Relaxed structures: W2Mo2S7Te

In W2Mo2S7Te, one W atom in 6 (next to 6 S) was replaced by Sc, Nb or Sb. All runs used one cell of 36 atoms, in which the atoms and the lattice relaxed.

W2Mo2S7Te (P3m1), relaxed in PBE+D3(BJ) (VASP):
{"group": "P3m1", "cell": {"a": 3.192, "c": 24.578}, "sites": [["Mo", "1a", 0, 0, 0.1318], ["Mo", "1c", "2/3", "1/3", 0.3761], ["S", "1a", 0, 0, 0.313], ["S", "1a", 0, 0, 0.4392], ["S", "1a", 0, 0, 0.8026], ["S", "1c", "2/3", "1/3", 0.0687], ["S", "1c", "2/3", "1/3", 0.195], ["S", "1c", "2/3", "1/3", 0.5574], ["S", "1c", "2/3", "1/3", 0.6845], ["Te", "1a", 0, 0, 0.9457], ["W", "1a", 0, 0, 0.6209], ["W", "1c", "2/3", "1/3", 0.8651]]}

Sc substituting for W (next to 6 S) in W2Mo2S7Te (P3m1), 1 in 6, spin-polarized, relaxed in PBE+D3(BJ) (VASP):
{"group": "P31m", "cell": {"a": 5.598, "c": 24.326}, "sites": [["Mo", "1a", 0, 0, 0.8682], ["Mo", "2b", "1/3", "2/3", 0.8682], ["Mo", "3c", 0, 0.6666, 0.6227], ["S", "1a", 0, 0, 0.1991], ["S", "1a", 0, 0, 0.5593], ["S", "1a", 0, 0, 0.6858], ["S", "2b", "1/3", "2/3", 0.1989], ["S", "2b", "1/3", "2/3", 0.5595], ["S", "2b", "1/3", "2/3", 0.6858], ["S", "3c", 0, 0.6453, 0.3147], ["S", "3c", 0, 0.6463, 0.4428], ["S", "3c", 0, 0.6667, 0.8049], ["S", "3c", 0, 0.6667, 0.9314], ["Sc", "1a", 0, 0, 0.3786], ["Te", "1a", 0, 0, 0.0559], ["Te", "2b", "1/3", "2/3", 0.0559], ["W", "2b", "1/3", "2/3", 0.3786], ["W", "3c", 0, 0.6666, 0.1367]]}

Nb substituting for W (next to 6 S) in W2Mo2S7Te (P3m1), 1 in 6, spin-polarized, relaxed in PBE+D3(BJ) (VASP):
{"group": "P31m", "cell": {"a": 5.554, "c": 24.423}, "sites": [["Mo", "1a", 0, 0, 0.8681], ["Mo", "2b", "1/3", "2/3", 0.8681], ["Mo", "3c", 0, 0.6667, 0.623], ["Nb", "1a", 0, 0, 0.3789], ["S", "1a", 0, 0, 0.1986], ["S", "1a", 0, 0, 0.5596], ["S", "1a", 0, 0, 0.6862], ["S", "2b", "1/3", "2/3", 0.1987], ["S", "2b", "1/3", "2/3", 0.5596], ["S", "2b", "1/3", "2/3", 0.6862], ["S", "3c", 0, 0.6603, 0.4429], ["S", "3c", 0, 0.6604, 0.315], ["S", "3c", 0, "2/3", 0.8047], ["S", "3c", 0, 0.6667, 0.9314], ["Te", "1a", 0, 0, 0.0553], ["Te", "2b", "1/3", "2/3", 0.0553], ["W", "2b", "1/3", "2/3", 0.3788], ["W", "3c", 0, 0.6666, 0.1363]]}

Sb substituting for W (next to 6 S) in W2Mo2S7Te (P3m1), 1 in 6, spin-polarized, relaxed in PBE+D3(BJ) (VASP):
{"group": "P31m", "cell": {"a": 5.616, "c": 24.417}, "sites": [["Mo", "1a", 0, 0, 0.8682], ["Mo", "2b", "1/3", "2/3", 0.8682], ["Mo", "3c", 0, 0.6667, 0.6237], ["S", "1a", 0, 0, 0.1978], ["S", "1a", 0, 0, 0.5606], ["S", "1a", 0, 0, 0.6865], ["S", "2b", "1/3", "2/3", 0.1974], ["S", "2b", "1/3", "2/3", 0.5609], ["S", "2b", "1/3", "2/3", 0.6865], ["S", "3c", 0, 0.6343, 0.3132], ["S", "3c", 0, 0.6349, 0.4443], ["S", "3c", 0, 0.6667, 0.9311], ["S", "3c", 0, 0.6667, 0.8053], ["Sb", "1a", 0, 0, 0.3785], ["Te", "1a", 0, 0, 0.0552], ["Te", "2b", "1/3", "2/3", 0.0553], ["W", "2b", "1/3", "2/3", 0.3787], ["W", "3c", 0, 0.6668, 0.1355]]}
